Relaxed structures: Ti2NbMo3

Films of Ti2NbMo3 with (010) faces were cut to different thicknesses. Each has the bulk's composition, and bare surfaces. Indices refer to the conventional cell of the ordered crystal (Amm2). The in-plane lattice was held at the bulk's, and all atoms relaxed.

Ti2NbMo3 (Amm2), relaxed in r2SCAN:
{"group": "Amm2", "cell": {"a": 3.207, "b": 4.381, "c": 13.824}, "sites": [["Mo", "2a", 0, 0, 0.9981], ["Mo", "2b", 0.5, 0, 0.1594], ["Mo", "2b", 0.5, 0, 0.8403], ["Nb", "2a", 0, 0, 0.6738], ["Ti", "2a", 0, 0, 0.328], ["Ti", "2b", 0.5, 0, 0.5005]]}

Ti2NbMo3 (Amm2), relaxed in PBEsol:
{"group": "Amm2", "cell": {"a": 3.172, "b": 4.361, "c": 13.684}, "sites": [["Mo", "2a", 0, 0, 0.9984], ["Mo", "2b", 0.5, 0, 0.1602], ["Mo", "2b", 0.5, 0, 0.8393], ["Nb", "2a", 0, 0, 0.6731], ["Ti", "2a", 0, 0, 0.3285], ["Ti", "2b", 0.5, 0, 0.5005]]}

The (010) surface of Ti2NbMo3 (Amm2), 4.4 Å film, relaxed in r2SCAN:
12
Lattice="3.2066 0 0 0 13.8202 0 0 0 15.1814" pbc="T T F"
Ti 1.604 0.011 6.249
Ti 0.001 2.495 6.433
Nb 0.001 11.318 6.414
Mo 1.604 4.766 6.84
Mo 1.604 9.024 6.811
Mo 0.001 6.937 6.945
Mo 0.001 0.027 8.237
Mo 1.604 11.676 8.341
Mo 1.604 2.114 8.37
Ti 0.001 9.405 8.748
Nb 0.001 4.408 8.767
Ti 1.604 6.921 8.932

The (010) surface of Ti2NbMo3 (Amm2), 4.4 Å film, relaxed in PBEsol:
12
Lattice="3.1721 0 0 0 13.6831 0 0 0 15.1814" pbc="T T F"
Ti 1.587 13.681 6.279
Ti 0.001 2.464 6.441
Nb 0.001 11.216 6.427
Mo 1.587 4.708 6.814
Mo 1.587 8.959 6.803
Mo 0.001 6.863 6.929
Mo 0.001 0.021 8.253
Mo 1.587 2.117 8.379
Mo 1.587 11.55 8.367
Ti 0.001 9.305 8.741
Nb 0.001 4.375 8.755
Ti 1.587 6.84 8.903

The (010) surface of Ti2NbMo3 (Amm2), 6.5 Å film, relaxed in r2SCAN:
18
Lattice="3.2066 0 0 0 13.8202 0 0 0 17.3627" pbc="T T F"
Mo 1.605 4.852 6.511
Mo 0.001 6.931 6.501
Mo 1.605 9.088 6.505
Nb 0.001 11.266 6.489
Ti 0.001 2.549 6.612
Ti 1.605 13.706 6.662
Mo 1.605 2.337 8.681
Nb 0.001 4.695 8.681
Ti 1.605 6.96 8.681
Ti 0.001 9.175 8.681
Mo 1.605 11.418 8.681
Mo 0.001 13.746 8.681
Ti 1.605 13.706 10.701
Ti 0.001 2.549 10.751
Mo 1.605 4.852 10.852
Mo 0.001 6.931 10.862
Mo 1.605 9.088 10.858
Nb 0.001 11.266 10.874

The (010) surface of Ti2NbMo3 (Amm2), 6.5 Å film, relaxed in PBEsol:
18
Lattice="3.1721 0 0 0 13.6831 0 0 0 17.3627" pbc="T T F"
Mo 1.587 4.775 6.525
Mo 0.001 6.864 6.513
Mo 1.587 9.009 6.52
Nb 0.001 11.177 6.499
Ti 0.001 2.506 6.609
Ti 1.587 13.577 6.66
Mo 1.587 2.314 8.681
Nb 0.001 4.641 8.681
Ti 1.587 6.887 8.681
Ti 0.001 9.087 8.681
Mo 1.587 11.313 8.681
Mo 0.001 13.616 8.681
Ti 1.587 13.577 10.703
Ti 0.001 2.506 10.754
Mo 1.587 4.775 10.838
Mo 0.001 6.864 10.849
Mo 1.587 9.009 10.843
Nb 0.001 11.177 10.864

The (010) surface of Ti2NbMo3 (Amm2), 8.7 Å film, relaxed in r2SCAN:
24
Lattice="3.2066 0 0 0 13.8202 0 0 0 19.5441" pbc="T T F"
Ti 0.002 2.62 6.511
Nb 0.002 11.188 6.499
Ti 1.605 13.703 6.484
Mo 1.605 4.886 6.62
Mo 1.605 9.029 6.638
Mo 0.002 6.964 6.707
Mo 1.605 2.301 8.51
Mo 0.002 13.796 8.459
Mo 1.605 11.497 8.58
Nb 0.002 4.611 8.739
Ti 0.002 9.216 8.825
Ti 1.605 6.932 8.898
Ti 1.605 0.021 10.646
Ti 0.002 2.306 10.719
Nb 0.002 11.521 10.805
Mo 1.605 4.587 10.964
Mo 1.605 9.211 11.034
Mo 0.002 6.885 11.085
Mo 0.002 0.054 12.837
Mo 1.605 2.119 12.906
Mo 1.605 11.796 12.925
Nb 0.002 4.278 13.045
Ti 0.002 9.53 13.033
Ti 1.605 6.793 13.06

The (010) surface of Ti2NbMo3 (Amm2), 8.7 Å film, relaxed in PBEsol:
24
Lattice="3.1721 0 0 0 13.6831 0 0 0 19.5441" pbc="T T F"
Ti 0.002 2.57 6.53
Nb 0.002 11.109 6.505
Ti 1.588 13.579 6.502
Mo 1.588 4.804 6.626
Mo 1.588 8.962 6.648
Mo 0.002 6.879 6.712
Mo 1.588 2.285 8.533
Mo 0.002 13.663 8.477
Mo 1.588 11.381 8.59
Nb 0.002 4.568 8.749
Ti 0.002 9.121 8.808
Ti 1.588 6.86 8.88
Ti 1.588 0.018 10.664
Ti 0.002 2.279 10.736
Nb 0.002 11.41 10.795
Mo 1.588 4.54 10.954
Mo 1.588 9.127 11.011
Mo 0.002 6.822 11.067
Mo 0.002 0.038 12.832
Mo 1.588 2.121 12.896
Mo 1.588 11.646 12.918
Nb 0.002 4.268 13.04
Ti 1.588 6.738 13.042
Ti 0.002 9.411 13.014
